Relaxed structures: Sc10Bi5Sb3Te2

In Sc10Bi5Sb3Te2, every Bi atom was replaced by P or As. Each began in the structure of Sc10Bi5Sb3Te2, and the atoms and the lattice relaxed within its symmetry.

Sc10Sb3P5Te2 (Amm2), relaxed in PBEsol (VASP):
{"group": "Amm2", "cell": {"a": 5.561, "b": 5.562, "c": 27.67}, "sites": [["P", "2a", 0, 0, 0.2974], ["P", "2a", 0, 0, 0.7023], ["P", "2a", 0, 0, 0.8953], ["P", "2b", 0.5, 0, 0.2018], ["P", "2b", 0.5, 0, 0.6033], ["Sb", "2a", 0, 0, 0.097], ["Sb", "2b", 0.5, 0, 0.4024], ["Sb", "2b", 0.5, 0, 0.7977], ["Sc", "2a", 0, 0, 0.204], ["Sc", "2a", 0, 0, 0.39], ["Sc", "2a", 0, 0, 0.6105], ["Sc", "2a", 0, 0, 0.7977], ["Sc", "2a", 0, 0, 0.9875], ["Sc", "2b", 0.5, 0, 0.1104], ["Sc", "2b", 0.5, 0, 0.2949], ["Sc", "2b", 0.5, 0, 0.5104], ["Sc", "2b", 0.5, 0, 0.6963], ["Sc", "2b", 0.5, 0, 0.8978], ["Te", "2a", 0, 0, 0.5002], ["Te", "2b", 0.5, 0, 0.0032]]}

Sc10Sb3As5Te2 (Amm2), relaxed in PBEsol (VASP):
{"group": "Amm2", "cell": {"a": 5.631, "b": 5.63, "c": 28.05}, "sites": [["As", "2a", 0, 0, 0.1026], ["As", "2a", 0, 0, 0.2982], ["As", "2a", 0, 0, 0.7016], ["As", "2b", 0.5, 0, 0.3986], ["As", "2b", 0.5, 0, 0.7988], ["Sb", "2a", 0, 0, 0.9018], ["Sb", "2b", 0.5, 0, 0.2019], ["Sb", "2b", 0.5, 0, 0.5987], ["Sc", "2a", 0, 0, 0.0076], ["Sc", "2a", 0, 0, 0.2013], ["Sc", "2a", 0, 0, 0.3923], ["Sc", "2a", 0, 0, 0.607], ["Sc", "2a", 0, 0, 0.797], ["Sc", "2b", 0.5, 0, 0.1018], ["Sc", "2b", 0.5, 0, 0.3031], ["Sc", "2b", 0.5, 0, 0.494], ["Sc", "2b", 0.5, 0, 0.7037], ["Sc", "2b", 0.5, 0, 0.8924], ["Te", "2a", 0, 0, 0.4997], ["Te", "2b", 0.5, 0, 0.9978]]}
